Relaxed structures: Pb8S2Se3Te3

A uniaxial stress strained Pb8S2Se3Te3 along [001]. Positive strain is tensile. Indices refer to the conventional cell of the ordered crystal (Pmm2). On the tetragonal axes of the simpler crystal in which Se and Te aren't told apart, [001] is of the type <001>. The atoms and the rest of the lattice relaxed, so that the only stress is the imposed one.

Pb8S2Se3Te3 (Pmm2), -1% uniaxial strain along [001], relaxed in PBE (VASP):
{"group": "Pmm2", "cell": {"a": 4.456, "b": 8.912, "c": 12.792}, "sites": [["Pb", "1c", 0.5, 0, 0.5002], ["Pb", "1c", 0.5, 0, 0.9968], ["Pb", "1d", 0.5, 0.5, 0.5086], ["Pb", "1d", 0.5, 0.5, 0.9953], ["Pb", "2g", 0, 0.2508, 0.2754], ["Pb", "2g", 0, 0.2612, 0.7577], ["S", "2g", 0, 0.2508, 0.4953], ["Se", "1d", 0.5, 0.5, 0.7406], ["Se", "2g", 0, 0.2507, 0.9878], ["Te", "1c", 0.5, 0, 0.2421], ["Te", "1c", 0.5, 0, 0.742], ["Te", "1d", 0.5, 0.5, 0.2419]]}

Pb8S2Se3Te3 (Pmm2), +1% uniaxial strain along [001], relaxed in PBE (VASP):
{"group": "Pmm2", "cell": {"a": 4.445, "b": 8.89, "c": 13.051}, "sites": [["Pb", "1c", 0.5, 0, 0.5024], ["Pb", "1c", 0.5, 0, 0.9975], ["Pb", "1d", 0.5, 0.5, 0.5115], ["Pb", "1d", 0.5, 0.5, 0.9978], ["Pb", "2g", 0, 0.2506, 0.2807], ["Pb", "2g", 0, 0.2613, 0.7589], ["S", "2g", 0, 0.2506, 0.4953], ["Se", "1d", 0.5, 0.5, 0.737], ["Se", "2g", 0, 0.2508, 0.9832], ["Te", "1c", 0.5, 0, 0.2393], ["Te", "1c", 0.5, 0, 0.7397], ["Te", "1d", 0.5, 0.5, 0.2386]]}

Pb8S2Se3Te3 (Pmm2), +2% uniaxial strain along [001], relaxed in PBE (VASP):
{"group": "Pmm2", "cell": {"a": 4.439, "b": 8.877, "c": 13.18}, "sites": [["Pb", "1c", 0.5, 0, 0.5039], ["Pb", "1c", 0.5, 0, 0.9979], ["Pb", "1d", 0.5, 0.5, 0.5132], ["Pb", "1d", 0.5, 0.5, 0.9992], ["Pb", "2g", 0, 0.2505, 0.2835], ["Pb", "2g", 0, 0.2614, 0.7592], ["S", "2g", 0, 0.2505, 0.4956], ["Se", "1d", 0.5, 0.5, 0.7349], ["Se", "2g", 0, 0.2508, 0.9805], ["Te", "1c", 0.5, 0, 0.2377], ["Te", "1c", 0.5, 0, 0.7385], ["Te", "1d", 0.5, 0.5, 0.2369]]}

Pb8S2Se3Te3 (Pmm2), +2% uniaxial strain along [001], other dimensions held, relaxed in PBE (VASP):
{"group": "Pmm2", "cell": {"a": 4.451, "b": 8.902, "c": 13.18}, "sites": [["Pb", "1c", 0.5, 0, 0.5038], ["Pb", "1c", 0.5, 0, 0.9981], ["Pb", "1d", 0.5, 0.5, 0.5131], ["Pb", "1d", 0.5, 0.5, 0.9993], ["Pb", "2g", 0, 0.2506, 0.2832], ["Pb", "2g", 0, 0.2613, 0.7594], ["S", "2g", 0, 0.2505, 0.4952], ["Se", "1d", 0.5, 0.5, 0.735], ["Se", "2g", 0, 0.2508, 0.9806], ["Te", "1c", 0.5, 0, 0.2381], ["Te", "1c", 0.5, 0, 0.7387], ["Te", "1d", 0.5, 0.5, 0.2372]]}
